Relaxed structures: TaPtNiCu

Films of TaPtNiCu with (100) faces were cut to different thicknesses. Each has the bulk's composition, and bare surfaces. The in-plane lattice was held at the bulk's, and all atoms relaxed.

TaPtNiCu (I-4m2), relaxed in PBEsol (Quantum ESPRESSO):
{"group": "I-4m2", "cell": {"a": 3.767, "c": 7.565}, "sites": [["Cu", "2b", 0, 0, 0.5], ["Ni", "2d", 0, 0.5, 0.75], ["Pt", "2c", 0, 0.5, 0.25], ["Ta", "2a", 0, 0, 0]]}

The (100) surface of TaPtNiCu (I-4m2), 3.8 Å film, relaxed in r2SCAN (VASP):
8
Lattice="3.799 0 0 0 7.5728 0 0 0 14.8859" pbc="T T F"
Pt 0 2.155 6.243
Cu 1.899 7.255 6.311
Ta 1.899 4.008 6.818
Ni 0 5.514 6.997
Ni 1.899 1.728 7.889
Ta 0 0.222 8.068
Cu 0 3.468 8.575
Pt 1.899 5.941 8.643

The (100) surface of TaPtNiCu (I-4m2), 3.8 Å film, relaxed in PBEsol (Quantum ESPRESSO):
8
Lattice="3.7674 0 0 0 7.565 0 0 0 14.8859" pbc="T T F"
Pt 0 2.102 6.286
Cu 1.884 7.315 6.341
Ta 1.884 3.971 6.783
Ni 0 5.524 6.939
Ni 1.884 1.741 7.947
Ta 0 0.189 8.102
Cu 0 3.533 8.545
Pt 1.884 5.885 8.6

The (100) surface of TaPtNiCu (I-4m2), 5.7 Å film, relaxed in r2SCAN (VASP):
12
Lattice="3.799 0 0 0 7.5728 0 0 0 16.7718" pbc="T T F"
Cu 1.899 0.011 6.457
Ta 1.899 3.809 6.482
Pt 0 1.943 6.561
Ni 0 5.512 6.609
Ni 1.899 2.063 8.386
Cu 0 3.78 8.386
Pt 1.899 5.686 8.386
Ta 0 7.569 8.386
Pt 0 1.943 10.211
Ni 0 5.512 10.163
Cu 1.899 0.011 10.315
Ta 1.899 3.809 10.29

The (100) surface of TaPtNiCu (I-4m2), 5.7 Å film, relaxed in PBEsol (Quantum ESPRESSO):
12
Lattice="3.7674 0 0 0 7.565 0 0 0 16.7718" pbc="T T F"
Cu 1.884 0.001 6.477
Ta 1.884 3.803 6.492
Pt 0 1.942 6.57
Ni 0 5.535 6.626
Ni 1.884 2.047 8.386
Cu 0 3.771 8.386
Pt 1.884 5.664 8.386
Ta 0 7.564 8.386
Ni 0 5.535 10.145
Pt 0 1.942 10.201
Cu 1.884 0.001 10.295
Ta 1.884 3.803 10.28

The (100) surface of TaPtNiCu (I-4m2), 7.5 Å film, relaxed in r2SCAN (VASP):
16
Lattice="3.799 0 0 0 7.5728 0 0 0 18.6577" pbc="T T F"
Cu 1.899 7.535 6.389
Pt 0 1.988 6.536
Ta 1.899 3.829 6.544
Ni 0 5.506 6.612
Ta 0 0 8.25
Ni 1.899 1.965 8.371
Cu 0 3.796 8.442
Pt 1.899 5.671 8.41
Cu 1.899 0.01 10.215
Pt 0 1.885 10.247
Ni 0 5.751 10.287
Ta 1.899 3.787 10.408
Ni 1.899 1.719 12.046
Ta 0 0.043 12.114
Pt 1.899 5.775 12.121
Cu 0 3.749 12.269

The (100) surface of TaPtNiCu (I-4m2), 7.5 Å film, relaxed in PBEsol (Quantum ESPRESSO):
16
Lattice="3.7674 0 0 0 7.565 0 0 0 18.6577" pbc="T T F"
Cu 1.884 7.523 6.418
Pt 0 1.98 6.553
Ta 1.884 3.824 6.555
Ni 0 5.522 6.636
Ta 0 0 8.259
Ni 1.884 1.965 8.375
Cu 0 3.788 8.439
Pt 1.884 5.658 8.422
Cu 1.884 0.006 10.219
Pt 0 1.876 10.236
Ni 0 5.747 10.283
Ta 1.884 3.782 10.399
Ni 1.884 1.739 12.022
Ta 0 0.042 12.103
Pt 1.884 5.762 12.105
Cu 0 3.74 12.24
